Relaxed structures: PtSeTe

One point defect at a time was put into PtSeTe: Se vacancy; Se-on-Te antisite; Te-on-Pt antisite. The perfect cell has 27 atoms. Its lattice was held, and the atoms relaxed.

A neutral Se vacancy in PtSeTe (P3m1), 27-atom cell, relaxed in PBEsol (VASP):
{"group": "R3m", "cell": {"a": 11.742, "c": 14.797}, "sites": [["Pt", "9b", 0.2178, 0.4355, 0.0005], ["Pt", "9b", 0.2213, 0.1107, 0.995], ["Pt", "9b", 0.2215, 0.443, 0.3284], ["Se", "3a", 0, 0, 0.5773], ["Se", "3a", 0, 0, 0.9097], ["Se", "18c", 0.0039, 0.3343, 0.9147], ["Te", "9b", 0.1014, 0.2028, 0.0964], ["Te", "9b", 0.1083, 0.2166, 0.419], ["Te", "9b", 0.1108, 0.2215, 0.7539]]}

A neutral Se-on-Te antisite in PtSeTe (P3m1), 27-atom cell, relaxed in PBEsol (VASP):
{"group": "R3m", "cell": {"a": 11.742, "c": 14.797}, "sites": [["Pt", "9b", 0.1096, 0.2192, 0.1073], ["Pt", "9b", 0.1108, 0.5554, 0.1097], ["Pt", "9b", 0.1111, 0.2222, 0.7747], ["Se", "3a", 0, 0, 0.1881], ["Se", "9b", 0.2212, 0.4423, 0.0274], ["Se", "9b", 0.2215, 0.443, 0.6896], ["Se", "9b", 0.222, 0.444, 0.3584], ["Te", "3a", 0, 0, 0.5355], ["Te", "3a", 0, 0, 0.868], ["Te", "18c", 0.0021, 0.335, 0.8678]]}

A neutral Te-on-Pt antisite in PtSeTe (P3m1), 27-atom cell, relaxed in PBEsol (VASP):
{"group": "R3m", "cell": {"a": 11.742, "c": 14.797}, "sites": [["Pt", "3a", 0, 0, 0.2246], ["Pt", "3a", 0, 0, 0.5558], ["Pt", "18c", 0.0025, 0.3389, 0.8882], ["Se", "9b", 0.0669, 0.5334, 0.4577], ["Se", "9b", 0.1096, 0.2193, 0.4697], ["Se", "9b", 0.1107, 0.2213, 0.1402], ["Te", "3a", 0, 0, 0.8476], ["Te", "9b", 0.2199, 0.11, 0.3194], ["Te", "9b", 0.2212, 0.1106, 0.6499], ["Te", "9b", 0.2221, 0.4442, 0.6441]]}
